Sr2MnBiO6 (C2/m)

Sr2MnBiO6 was built from Ca2MnBiO6 (C2/m) by replacing Ca by Sr.

Method
The geometry is from r2SCAN (VASP, 520 eV cutoff) under symmetry constraints. Values from PBEsol (VASP) and the machine-learned potential MACE-MPA-0 follow a separate relaxation.

Computing times, on virtual CPUs of a shared Intel Xeon server
Method | k-points | One run
r2SCAN (VASP) | 7×7×7 | not given
PBEsol (VASP) | 7×7×7 | not given
TASK (VASP) | 7×7×7 | not given
HSE06 (VASP) | 4×4×4 | not given
MACE-MPA-0 | n/a | under 1 s on 1 CPU
PBEsol+DMFT (w2dynamics) | 8×8×8 | 11 min on 8 CPUs
One run is the wall time to compute the 10-atom cell from scratch, at fixed geometry with those k-points, plus any analysis of its bands, orbitals and charges, which differs between methods. DMFT's k-points and times are for primitive cells, which can have fewer atoms, and one run covers its bands and all the iterations of its loop.

The formation energy's elemental references include antiferromagnetic fcc Mn. The density of states is a broadened average over interpolated bands, and can be 20% or more from the value at the Fermi level itself. The spins were started parallel, and another order may lie lower.

Properties
Property | r2SCAN | PBEsol | MACE-MPA-0
Formation energy (eV/atom) | −2.274 | −2.104 | n/a
Spin moment per atom (μB) | 0.34 | 0.31 | n/a
Volume per atom (Å³) | 13.19 | 13.05 | 13.76
Bulk modulus (GPa) | n/a | n/a | 112
Density of states within 0.4 eV of E_F (states/eV per atom) | 0.14 | 0.21 | n/a

It has no band gap in r2SCAN, and the states at the Fermi level are mainly O p and Mn d. Dynamical mean-field theory (PBEsol+DMFT in w2dynamics; U = 6.8 eV and J = 0.76 eV on Mn d; a static U of 8 eV on O p) describes the paramagnet at 600 K. Such results depend on U and J, and some true Mott insulators stay metals. The paramagnet is a bad metal, in which d electrons of Mn scatter too strongly to form quasiparticles, so it has no mass enhancement. It has unscreened d moments of up to 3.2 μB.

Stability
At 0 K, MACE-MPA-0 finds it unstable, with imaginary vibration in a supercell of 80 atoms (down to 77i cm⁻¹).

Structure
data_Sr2MnBiO6
_symmetry_space_group_name_H-M 'C2/m'
_symmetry_Int_Tables_number 12
_cell_length_a 9.841
_cell_length_b 5.686
_cell_length_c 5.769
_cell_angle_alpha 90
_cell_angle_beta 125.23
_cell_angle_gamma 90
loop_
_atom_site_label
_atom_site_fract_x
_atom_site_fract_y
_atom_site_fract_z
O1 0.2657 0 0.1959
O2 0.0384 0.2627 0.3049
Sr1 0.2473 0 0.7405
Mn1 0 0.5 0.5
Bi1 0 0 0